Crystal record: MgAg2SiTeSe3 (Cm)

This crystal was derived from MgAg2SiSSe3 (Cm) by replacing S by Te.

The geometry is from HSE06 (VASP, 520 eV cutoff) under symmetry constraints. Values from r2SCAN (VASP) and the machine-learned potential PET-OMat-S follow a separate relaxation.

Computing times, on virtual CPUs of a shared Intel Xeon server
Method | k-points | One run
HSE06 (VASP) | 3×3×3 | not given
r2SCAN (VASP) | 7×7×6 | not given
rSCAN (GPAW) | 7×7×6 | 4.2 min on 8 CPUs
OFR2 (VASP) | 7×7×6 | not given
PBEsol0 (VASP) | 4×4×3 | not given
PET-OMat-S | n/a | under 1 s on 1 CPU
One run is the wall time to compute the 8-atom cell from scratch, at fixed geometry with those k-points, plus any analysis of its bands, orbitals and charges, which differs between methods. Semilocal runs correct the energies, forces and stresses of HSE06 (VASP) for a coarse k-mesh, and a single run's time leaves them out.

Spin-orbit coupling is left out of the properties listed below, though the crystal holds Te. The HSE06 k-mesh is coarse, which can put its gap about 0.05 eV off.

{"space_group": "Cm (No. 8)", "abc_angstrom": [8.434, 8.256, 7.413], "angles": [90, 124.06, 90], "sites": [["Mg", "2a", 0.0102, 0, 0.4977], ["Si", "2a", 0.4936, 0, 0.5034], ["Te", "2a", 0.8522, 0, 0.7472], ["Se", "2a", 0.3825, 0, 0.722], ["Se", "4b", 0.3909, 0.2242, 0.2823], ["Ag", "4b", 0.0134, 0.265, 0.0218]]}

Mg has 3 Se at 2.60 to 2.64 and 1 Te at 2.82 Å; Si has 3 Se at 2.28 to 2.30 and 1 Te at 2.51 Å; Ag has 3 Se at 2.65 to 2.68 and 1 Te at 2.77 Å.

Property | Method and value
Band gap (eV) | HSE06 gives 1.57, r2SCAN gives 1.04
Formation energy (eV/atom) | HSE06 gives −0.559, r2SCAN gives −0.526, PET-OMat-S gives −0.441
Volume per atom (Å³) | HSE06 gives 26.73, r2SCAN gives 26.55, PET-OMat-S gives 27.27
Bulk modulus (GPa) | PET-OMat-S gives 45
Harmonic-mean electron mass (m_e) | r2SCAN gives 0.159

LDA in the program GPAW disagrees on the band gap, giving 0.42 eV. Local-orbital WC in the program GPAW disagrees on the band gap, giving 0.46 eV.

At 0 K, PET-OMat-S finds no imaginary vibration in a supercell of 64 atoms.